Relaxed structures: Rh2NiGe

Films of Rh2NiGe with (110) faces were cut to different thicknesses. Each has the bulk's composition, and bare surfaces. Indices refer to the conventional cell of the ordered crystal (Fm-3m). The in-plane lattice was held at the bulk's, and all atoms relaxed.

Rh2NiGe (Fm-3m), spin-polarized, relaxed in PBEsol:
{"group": "Fm-3m", "cell": {"a": 5.89}, "sites": [["Ge", "4b", 0, 0, 0.5], ["Ni", "4a", 0, 0, 0], ["Rh", "8c", 0.25, 0.25, 0.25]]}

The (110) surface of Rh2NiGe (Fm-3m), 4.2 Å film, spin-polarized, relaxed in r2SCAN:
8
Lattice="4.1841 0 0 0 5.9172 0 0 0 15.0823" pbc="T T F"
Ge 2.092 0 6.426
Ni 2.092 2.959 6.445
Rh 0 1.449 6.608
Rh 0 4.468 6.608
Rh 2.092 1.51 8.474
Rh 2.092 4.407 8.474
Ni 0 0 8.637
Ge 0 2.959 8.656

The (110) surface of Rh2NiGe (Fm-3m), 4.2 Å film, spin-polarized, relaxed in PBEsol:
8
Lattice="4.1646 0 0 0 5.8896 0 0 0 15.0823" pbc="T T F"
Ge 2.082 0 6.428
Ni 2.082 2.945 6.453
Rh 0 1.479 6.607
Rh 0 4.411 6.607
Rh 2.082 1.466 8.475
Rh 2.082 4.423 8.475
Ni 0 0 8.629
Ge 0 2.945 8.654

The (110) surface of Rh2NiGe (Fm-3m), 6.2 Å film, spin-polarized, relaxed in r2SCAN:
12
Lattice="4.1841 0 0 0 5.9172 0 0 0 17.1646" pbc="T T F"
Ni 2.092 2.959 6.41
Ge 2.092 0 6.45
Rh 0 1.472 6.604
Rh 0 4.445 6.604
Ni 0 0 8.582
Rh 2.092 1.488 8.582
Ge 0 2.959 8.582
Rh 2.092 4.429 8.582
Rh 0 1.472 10.56
Rh 0 4.445 10.56
Ge 2.092 0 10.714
Ni 2.092 2.959 10.755

The (110) surface of Rh2NiGe (Fm-3m), 6.2 Å film, spin-polarized, relaxed in PBEsol:
12
Lattice="4.1646 0 0 0 5.8896 0 0 0 17.1646" pbc="T T F"
Ni 2.082 2.945 6.418
Ge 2.082 0 6.487
Rh 0 1.489 6.611
Rh 0 4.401 6.611
Ni 0 0 8.582
Rh 2.082 1.491 8.582
Ge 0 2.945 8.582
Rh 2.082 4.398 8.582
Rh 0 1.489 10.553
Rh 0 4.401 10.553
Ge 2.082 0 10.678
Ni 2.082 2.945 10.746

The (110) surface of Rh2NiGe (Fm-3m), 8.3 Å film, spin-polarized, relaxed in r2SCAN:
16
Lattice="4.1841 0 0 0 5.9172 0 0 0 19.2469" pbc="T T F"
Ge 2.092 0 6.412
Ni 2.092 2.959 6.371
Rh 0 1.477 6.602
Rh 0 4.44 6.602
Ni 0 0 8.583
Rh 2.092 1.487 8.572
Ge 0 2.959 8.608
Rh 2.092 4.43 8.572
Ge 2.092 0 10.638
Rh 0 1.471 10.675
Ni 2.092 2.959 10.664
Rh 0 4.446 10.675
Rh 2.092 1.481 12.645
Rh 2.092 4.436 12.645
Ge 0 2.959 12.835
Ni 0 0 12.876

The (110) surface of Rh2NiGe (Fm-3m), 8.3 Å film, spin-polarized, relaxed in PBEsol:
16
Lattice="4.1646 0 0 0 5.8896 0 0 0 19.2469" pbc="T T F"
Ni 2.082 2.945 6.415
Ge 2.082 0 6.46
Rh 0 1.496 6.615
Rh 0 4.394 6.615
Ni 0 0 8.576
Rh 2.082 1.482 8.586
Ge 0 2.945 8.624
Rh 2.082 4.408 8.586
Ge 2.082 0 10.622
Rh 0 1.463 10.661
Ni 2.082 2.945 10.671
Rh 0 4.427 10.661
Rh 2.082 1.449 12.632
Rh 2.082 4.44 12.632
Ni 0 0 12.832
Ge 0 2.945 12.786
